La5As4Bi (R-3m)

The starting structure is a calculated one, made by putting other elements into a structure from the Materials Project or the Crystallography Open Database and relaxing it with the learned potential PET-OMat.

How was it computed?
r2SCAN: meta-GGA DFT (VASP), gave the structure
PBEsol: plane-wave DFT (VASP), relaxed for itself
SevenNet-l3i5: machine-learned potential, relaxed for itself

Computing times, on virtual CPUs of a shared Intel Xeon server
Method | k-points | One run
r2SCAN (VASP) | 8×8×8 | 2.9 min on 16 CPUs
PBEsol (VASP) | 8×8×8 | 3.9 min on 8 CPUs
TPSS (VASP) | 8×8×8 | 47 min on 4 CPUs
MS0 (VASP) | 8×8×8 | 8 min on 6 CPUs
HSE06 (VASP) | 8×8×8 | 3.5 h on 16 CPUs
SevenNet-l3i5 | n/a | under 1 s on 1 CPU
One run is the wall time to compute the 10-atom cell from scratch, at fixed geometry with those k-points, plus any analysis of its bands, orbitals and charges, which differs between methods. HSE06 (VASP) takes its exact exchange from every second k-point along each axis.

The density of states is a broadened average over interpolated bands, and can be 20% or more from the value at the Fermi level itself.

Where are the atoms?
The crystal is trigonal (R-3m). Its primitive cell in POSCAR format:
La5As4Bi
1.0
2.2161 3.8384 0
-2.2161 3.8384 0
0 -2.5589 18.2422
As La Bi
4 5 1
Direct
0.0973 0.0973 0.2918
0.9027 0.9027 0.7082
0.3009 0.3009 0.9028
0.6991 0.6991 0.0972
0 0 0
0.2043 0.2043 0.6128
0.7957 0.7957 0.3872
0.3979 0.3979 0.1938
0.6021 0.6021 0.8062
0.5 0.5 0.5

What does the calculation predict?
Formation energy (eV/atom): r2SCAN gives −1.737, PBEsol gives −1.436, SevenNet-l3i5 gives −1.495
Volume per atom (Å³): r2SCAN gives 31.03, PBEsol gives 29.72, SevenNet-l3i5 gives 31.03
Bulk modulus (GPa): SevenNet-l3i5 gives 61
Density of states at E_F (states/eV per atom): r2SCAN gives 0.12, PBEsol gives 0.21

It has no band gap in r2SCAN, and the states at the Fermi level are mainly La d and Bi p. It has none in HSE06 either.

What is known of its stability?
At 0 K, SevenNet-l3i5 finds no imaginary vibration in a supercell of 40 atoms.